Relaxed structures: Mg2In2O5

Biaxial strain was applied to Mg2In2O5 in the (11-20) plane. Positive strain is tensile. Indices refer to the conventional cell of the ordered crystal (P63/mmc). The atoms and the rest of the lattice relaxed, so that the only stress is the imposed one.

Mg2In2O5 (P63/mmc), -2% biaxial strain in the (11-20) plane, relaxed in r2SCAN (VASP):
{"group": "Cmcm", "cell": {"a": 3.525, "b": 5.852, "c": 22.198}, "sites": [["In", "4a", 0, 0, 0], ["In", "4c", 0, 0.3234, 0.75], ["Mg", "8f", 0, 0.3398, 0.1328], ["O", "4c", 0, 0.3351, 0.25], ["O", "8f", 0, 0.3212, 0.6538], ["O", "8f", 0, 0.3327, 0.0456]]}

Mg2In2O5 (P63/mmc), -2% biaxial strain in the (11-20) plane, relaxed in PBE (VASP):
{"group": "Cmcm", "cell": {"a": 3.564, "b": 5.918, "c": 22.436}, "sites": [["In", "4a", 0, 0, 0], ["In", "4c", 0, 0.3245, 0.75], ["Mg", "8f", 0, 0.3392, 0.133], ["O", "4c", 0, 0.3342, 0.25], ["O", "8f", 0, 0.3221, 0.6538], ["O", "8f", 0, 0.3323, 0.0458]]}

Mg2In2O5 (P63/mmc), -1% biaxial strain in the (11-20) plane, relaxed in r2SCAN (VASP):
{"group": "Cmcm", "cell": {"a": 3.485, "b": 5.911, "c": 22.424}, "sites": [["In", "4a", 0, 0, 0], ["In", "4c", 0, 0.3303, 0.75], ["Mg", "8f", 0, 0.3351, 0.1325], ["O", "4c", 0, 0.3324, 0.25], ["O", "8f", 0, 0.329, 0.6541], ["O", "8f", 0, 0.3328, 0.0457]]}

Mg2In2O5 (P63/mmc), -1% biaxial strain in the (11-20) plane, relaxed in PBE (VASP):
{"group": "Cmcm", "cell": {"a": 3.524, "b": 5.978, "c": 22.665}, "sites": [["In", "4a", 0, 0, 0], ["In", "4c", 0, 0.33, 0.75], ["Mg", "8f", 0, 0.3353, 0.1327], ["O", "4c", 0, 0.3328, 0.25], ["O", "8f", 0, 0.3289, 0.6542], ["O", "8f", 0, 0.3326, 0.0458]]}

Mg2In2O5 (P63/mmc), +1% biaxial strain in the (11-20) plane, relaxed in r2SCAN (VASP):
{"group": "Cmcm", "cell": {"a": 3.413, "b": 6.031, "c": 22.877}, "sites": [["In", "4a", 0, 0, 0], ["In", "4c", 0, 0.3357, 0.25], ["Mg", "8f", 0, 0.3321, 0.632], ["O", "4c", 0, 0.3346, 0.75], ["O", "8f", 0, 0.3341, 0.5458], ["O", "8f", 0, 0.3368, 0.1548]]}

Mg2In2O5 (P63/mmc), +1% biaxial strain in the (11-20) plane, relaxed in PBE (VASP):
{"group": "Cmcm", "cell": {"a": 3.452, "b": 6.099, "c": 23.123}, "sites": [["In", "4a", 0, 0, 0], ["In", "4c", 0, 0.3355, 0.25], ["Mg", "8f", 0, 0.3323, 0.6322], ["O", "4c", 0, 0.3347, 0.75], ["O", "8f", 0, 0.3344, 0.546], ["O", "8f", 0, 0.3365, 0.1548]]}

Mg2In2O5 (P63/mmc), +2% biaxial strain in the (11-20) plane, relaxed in r2SCAN (VASP):
{"group": "Cmcm", "cell": {"a": 3.381, "b": 6.091, "c": 23.104}, "sites": [["In", "4a", 0, 0, 0], ["In", "4c", 0, 0.3375, 0.25], ["Mg", "8f", 0, 0.3313, 0.6318], ["O", "4c", 0, 0.3361, 0.75], ["O", "8f", 0, 0.3352, 0.5459], ["O", "8f", 0, 0.3395, 0.1551]]}

Mg2In2O5 (P63/mmc), +2% biaxial strain in the (11-20) plane, relaxed in PBE (VASP):
{"group": "Cmcm", "cell": {"a": 3.42, "b": 6.16, "c": 23.352}, "sites": [["In", "4a", 0, 0, 0], ["In", "4c", 0, 0.337, 0.25], ["Mg", "8f", 0, 0.3317, 0.632], ["O", "4c", 0, 0.3364, 0.75], ["O", "8f", 0, 0.3357, 0.5461], ["O", "8f", 0, 0.3389, 0.1551]]}

Mg2In2O5 (P63/mmc), +2% biaxial strain in the (11-20) plane, other dimensions held, relaxed in r2SCAN (VASP):
{"group": "Cmcm", "cell": {"a": 3.447, "b": 6.091, "c": 23.104}, "sites": [["In", "4a", 0, 0, 0], ["In", "4c", 0, 0.3348, 0.25], ["Mg", "8f", 0, 0.3327, 0.632], ["O", "4c", 0, 0.3353, 0.75], ["O", "8f", 0, 0.3346, 0.5457], ["O", "8f", 0, 0.3359, 0.1551]]}

Mg2In2O5 (P63/mmc), +2% biaxial strain in the (11-20) plane, other dimensions held, relaxed in PBE (VASP):
{"group": "Cmcm", "cell": {"a": 3.487, "b": 6.16, "c": 23.352}, "sites": [["In", "4a", 0, 0, 0], ["In", "4c", 0, 0.3345, 0.25], ["Mg", "8f", 0, 0.333, 0.6322], ["O", "4c", 0, 0.3356, 0.75], ["O", "8f", 0, 0.3349, 0.5459], ["O", "8f", 0, 0.3356, 0.1551]]}
